Orthorhombic Pt10AuAlAs2 from first principles

Pt10AuAlAs2 was derived from Pt10AuAlP2 (Pmmm; itself made from Pt5HgP by substitution) by replacing P by As.

VASP relaxed the cell in PBE, with PBE PAW potentials (Al, As, Pt, Au), a 450 eV cutoff, Gaussian smearing of 0.1 eV. A copy was also relaxed with the machine-learned potential PET-MAD-S 1.6.

Computing times, on virtual CPUs of a shared server
Method | k-points | One run
PBE (VASP) | 9×5×4 | 4 min on 2 CPUs
r2SCAN (VASP) | 9×5×4 | 2.7 min on 8 CPUs
PET-MAD-S 1.6 | n/a | under 1 s on 1 CPU
One run is the wall time to compute the 14-atom cell from scratch, at fixed geometry with those k-points, plus any analysis of its bands, orbitals and charges, which differs between methods.

The density of states is a broadened average over interpolated bands, and can be 20% or more from the value at the Fermi level itself.

{"space_group": "Pmmm (No. 47)", "abc_angstrom": [3.981, 7.281, 7.899], "angles": [90, 90, 90], "sites": [["Al", "1d", 0.5, 0, 0.5], ["As", "2r", 0, 0.5, 0.2402], ["Pt", "4v", 0.5, 0.2788, 0.2549], ["Pt", "2m", 0, 0.2718, 0], ["Pt", "2q", 0, 0, 0.2736], ["Pt", "2n", 0, 0.2927, 0.5], ["Au", "1b", 0.5, 0, 0]]}

Method | Formation energy (eV/atom) | Volume per atom (Å³) | Bulk modulus (GPa) | Density of states within 0.4 eV of E_F (states/eV per atom)
PBE | −0.280 | 16.35 | n/a | 0.48
PET-MAD-S 1.6 | −0.331 | 15.98 | 189 | n/a

It has no band gap in PBE, and the states at the Fermi level are mainly Pt d.

At 0 K, PET-MAD-S 1.6 finds no imaginary vibration in a supercell of 28 atoms.